Monoclinic AuZn4Al5 from first principles

AuZn4Al5 was modelled from AuCu4Al5 (Cm; itself made from AlCu by substitution) by replacing Cu by Zn.

How was it computed?
Structure relaxed by PBEsol in the program VASP. Relaxed separately: the machine-learned potential PET-OMat-S.

Computing times, on virtual CPUs of a shared Intel Xeon server
Method | k-points | One run
PBEsol (VASP) | 7×7×7 | 1.9 min on 4 CPUs
SCAN (VASP) | 7×7×7 | 11 min on 4 CPUs
PET-OMat-S | n/a | under 1 s on 1 CPU
One run is the wall time to compute the 10-atom cell from scratch, at fixed geometry with those k-points, plus any analysis of its bands, orbitals and charges, which differs between methods.

The cell's proportions changed by 32% as it relaxed. The density of states is a broadened average over interpolated bands, and can be 20% or more from the value at the Fermi level itself.

Where are the atoms?
The crystal is monoclinic (Cm). Its primitive cell in JSON:
{"lattice_angstrom": [[0.0, -3.9845, 0.0], [-7.3596, 1.9923, 0.8096], [-1.7751, 1.9923, -5.5831]], "species": ["Al", "Al", "Al", "Al", "Al", "Zn", "Zn", "Zn", "Zn", "Au"], "fractional": [[0.5019, 0.5023, 0.5016], [0.1567, 0.4678, 0.8457], [0.8409, 0.5239, 0.1579], [0.3568, 0.0079, 0.7057], [0.6301, 0.9792, 0.2809], [0.0038, 0.0253, 0.9823], [0.2518, 0.249, 0.2546], [0.761, 0.7515, 0.7704], [0.8968, 0.2421, 0.5516], [0.1002, 0.7511, 0.4492]]}

What does the calculation predict?
Method | Formation energy (eV/atom) | Volume per atom (Å³) | Bulk modulus (GPa) | Density of states at E_F (states/eV per atom)
PBEsol | 0.019 | 16.94 | n/a | 0.33
PET-OMat-S | 0.000 | 17.61 | 68 | n/a

It has no band gap in PBEsol.

What is known of its stability?
At 0 K, PET-OMat-S finds no imaginary vibration in a supercell of 40 atoms.